Relaxed structures: Ta2WCN2

In Ta2WCN2, every N atom was replaced by B or O. Each began in the structure of Ta2WCN2, and the atoms and the lattice relaxed within its symmetry.

Ta2WCN2 (Amm2), relaxed in r2SCAN:
{"group": "Amm2", "cell": {"a": 2.865, "b": 2.935, "c": 15.222}, "sites": [["C", "2a", 0, 0, 0.7794], ["N", "2a", 0, 0, 0.11], ["N", "2a", 0, 0, 0.4443], ["Ta", "2b", 0.5, 0, 0.6672], ["Ta", "2b", 0.5, 0, 0.9991], ["W", "2b", 0.5, 0, 0.3334]]}

Ta2WCB2 (Amm2), relaxed in PBEsol:
{"group": "Amm2", "cell": {"a": 2.997, "b": 2.802, "c": 16.701}, "sites": [["B", "2a", 0, 0, 0.1065], ["B", "2a", 0, 0, 0.4327], ["C", "2a", 0, 0, 0.7805], ["Ta", "2b", 0.5, 0, 0.0022], ["Ta", "2b", 0.5, 0, 0.6791], ["W", "2b", 0.5, 0, 0.3323]]}

Ta2WCO2 (Amm2), unstable to distortion according to a learned potential, relaxed in PBEsol:
{"group": "Amm2", "cell": {"a": 3.021, "b": 2.867, "c": 15.219}, "sites": [["C", "2a", 0, 0, 0.2254], ["O", "2a", 0, 0, 0.5397], ["O", "2a", 0, 0, 0.8927], ["Ta", "2b", 0.5, 0, 0.0011], ["Ta", "2b", 0.5, 0, 0.3309], ["W", "2b", 0.5, 0, 0.6768]]}

Ta2WCO2 (Amm2), held on the lattice of Ta2WCN2, relaxed in r2SCAN:
{"group": "Amm2", "cell": {"a": 2.865, "b": 2.935, "c": 15.223}, "sites": [["C", "2a", 0, 0, 0.7757], ["O", "2a", 0, 0, 0.1099], ["O", "2a", 0, 0, 0.4551], ["Ta", "2b", 0.5, 0, 0.6696], ["Ta", "2b", 0.5, 0, 0.9996], ["W", "2b", 0.5, 0, 0.3235]]}

Ta2WCO2 (Amm2), held on the lattice of Ta2WCN2, relaxed in PBEsol:
{"group": "Amm2", "cell": {"a": 2.854, "b": 2.921, "c": 15.155}, "sites": [["C", "2a", 0, 0, 0.7728], ["O", "2a", 0, 0, 0.1094], ["O", "2a", 0, 0, 0.467], ["Ta", "2b", 0.5, 0, 0.6663], ["Ta", "2b", 0.5, 0, 0.9965], ["W", "2b", 0.5, 0, 0.3214]]}
